Trigonal VPt3Se4Te4 from first principles

The starting structure is that of PtSe2 (P-3m1), with 1/2 of the Se replaced by Te and 1/4 of the Pt replaced by V in one ordered arrangement.

How was it computed?
Structure relaxed by r2SCAN+D3(BJ) in our DFT code. Also run on that structure: the hybrid HSE06+D3(BJ) (our DFT code). Relaxed separately: rVV10 (our DFT code).

Computing times, on virtual CPUs of a shared AMD EPYC server
Method | k-points | One run
r2SCAN+D3(BJ) (our DFT code) | 10×10×2 | 92 s on 4 CPUs
r2SCAN+D3(BJ) (GPAW) | 10×10×2 | not given
rVV10 (our DFT code) | 10×10×2 | 97 s on 2 CPUs
r2SCAN (our DFT code) | 10×10×2 | 1.9 min on 2 CPUs
v2-sregTM (VASP) | 10×10×2 | not given
HSE06+D3(BJ) (our DFT code) | 10×10×2 | 2.7 min on 16 CPUs
One run is the wall time to compute the 12-atom cell from scratch, at fixed geometry with those k-points, plus any analysis of its bands, orbitals and charges, which differs between methods.

A machine-learned potential finds that this structure, once disturbed, distorts and gains at least 7 meV per atom. r2SCAN+D3(BJ) tends to overstate a metal's moments. HSE06+D3(BJ) tends to make a metal's bands too wide and its moments too large, so a GGA is often nearer to measurement. The density of states is a broadened average over interpolated bands, and can be 20% or more from the value at the Fermi level itself. The spins were started parallel.

Where are the atoms?
The crystal is trigonal, P3m1 (No. 156), with a = 3.831 Å, c = 21.681 Å. Its sites are V 1a (0, 0, 0.0018); Se 1c (2/3, 1/3, 0.1984), 1b (1/3, 2/3, 0.3135), 1b (1/3, 2/3, 0.5606), 1b (1/3, 2/3, 0.8048); Te 1b (1/3, 2/3, 0.0750), 1c (2/3, 1/3, 0.4353), 1c (2/3, 1/3, 0.6798), 1c (2/3, 1/3, 0.9285); Pt 1a (0, 0, 0.2565), 1a (0, 0, 0.5009), 1a (0, 0, 0.7448).

What does the calculation predict?
Formation energy (eV/atom): r2SCAN+D3(BJ) gives −0.415, rVV10 gives −0.306
Spin moment per atom (μB): r2SCAN+D3(BJ) gives 0.13, HSE06+D3(BJ) gives 0.13, rVV10 gives 0.13
Volume per atom (Å³): r2SCAN+D3(BJ) gives 22.97, rVV10 gives 24.26
Density of states within 0.4 eV of E_F (states/eV per atom): r2SCAN+D3(BJ) gives 0.40, HSE06+D3(BJ) gives 0.19, rVV10 gives 0.49

It has no band gap in r2SCAN+D3(BJ). It has none in HSE06+D3(BJ) either. All-electron LDA in the program Elk has no result, as it failed a test of convergence.